Relaxed structures: SnGeIn4Se8

One point defect at a time was put into SnGeIn4Se8: Ge-on-Se antisite (next to 3 In and 1 Sn); Se vacancy (next to 1 Ge, 2 In and 1 Sn); In vacancy (6-fold site). The perfect cell has 28 atoms. Its lattice was held, and the atoms relaxed.

A neutral Ge-on-Se antisite (next to 3 In and 1 Sn) in SnGeIn4Se8 (R3m), 28-atom cell, relaxed in PBEsol:
28
Lattice="-4.0855 7.0762 0 4.0855 7.0762 0 0 -4.7175 -13.1754" pbc="T T T"
In -4.053 2.34 -13.168
Sn -0.073 0.042 -12.182
Ge -0.037 4.739 -11.271
Se 0.038 9.413 -10.532
Se -0.039 2.311 -10.432
Se 2.064 5.954 -10.432
Se -2.151 5.959 -10.345
In 0.025 -2.328 -8.893
In 2.029 1.142 -8.893
In -2.046 1.181 -8.912
Ge 2.32 3.378 -7.557
Se -0.045 0.026 -7.322
Se -2.099 3.455 -7.316
Se 0.043 7.166 -7.316
In 0.204 4.6 -6.561
Sn -0.114 9.501 -5.703
Ge -0.055 0.032 -4.784
Se 1.806 8.392 -4.163
Se -1.927 8.306 -3.998
Se 0.014 11.669 -3.998
Se 0.007 4.713 -3.846
In -2.092 3.486 -2.441
In 2.082 3.516 -2.421
In 0.021 7.145 -2.441
Se -1.933 5.834 -0.954
Se -0.003 9.437 -0.953
Se -0.017 2.463 -0.907
Se 1.944 5.859 -0.907

A neutral Se vacancy (next to 1 Ge, 2 In and 1 Sn) in SnGeIn4Se8 (R3m), 28-atom cell, relaxed in PBEsol:
27
Lattice="-4.0855 7.0762 0 4.0855 7.0762 0 0 -4.7175 -13.1754" pbc="T T T"
In 3.751 2.552 -13.078
Sn 0.14 -0.081 -12.276
Ge 0.177 4.615 -11.358
Se -1.917 5.824 -10.474
Se 0.23 2.204 -10.396
Se 2.292 5.775 -10.396
Se 0.166 9.339 -10.429
In 0.211 -2.484 -8.922
In -1.758 1.015 -8.921
In 2.257 1.06 -8.922
Se 0.234 -0.135 -7.354
Se -1.963 3.298 -7.375
Se 0.248 7.128 -7.375
Se 2.489 3.281 -7.231
In 0.222 4.589 -6.561
Sn 0.269 9.28 -5.45
Ge -0.354 0.205 -4.883
Se -2.197 8.266 -4.137
Se -0.086 11.922 -4.137
Se -0.213 4.84 -3.934
In 1.848 3.65 -2.687
In -2.41 3.932 -2.261
In -0.525 7.197 -2.261
Se -0.299 2.526 -1.157
Se 1.749 6.072 -1.157
Se -0.344 9.633 -1.079
Se -2.148 5.957 -0.532

A neutral In vacancy (6-fold site) in SnGeIn4Se8 (R3m), 28-atom cell, relaxed in PBEsol:
27
Lattice="-4.0855 7.0762 0 4.0855 7.0762 0 0 -4.7175 -13.1754" pbc="T T T"
In 3.941 2.442 -13.162
Sn 0.05 -0.029 -12.308
Ge 0.043 4.693 -11.622
Se -0.018 2.216 -10.578
Se 2.158 5.984 -10.578
Se -2.152 5.96 -10.537
Se -0.031 9.453 -10.426
In -0.017 -2.308 -8.965
In -2.028 1.171 -8.952
In 1.99 1.169 -8.965
Se 0.009 -0.005 -7.357
Se -2.241 3.464 -7.397
Se 2.054 3.531 -7.444
Se -0.035 7.285 -7.397
In -0.136 4.796 -6.46
Sn -0.217 9.56 -5.454
Ge 0.115 -0.067 -4.675
Se 2.096 8.225 -4.108
Se 0.117 4.65 -3.848
Se -2.162 8.256 -3.761
Se -0.06 11.897 -3.761
In -1.925 3.483 -2.431
In 0.107 7.002 -2.431
Se 0.081 9.388 -1.161
Se 0.194 2.53 -0.853
Se 1.991 5.644 -0.853
Se -1.916 5.824 -0.759
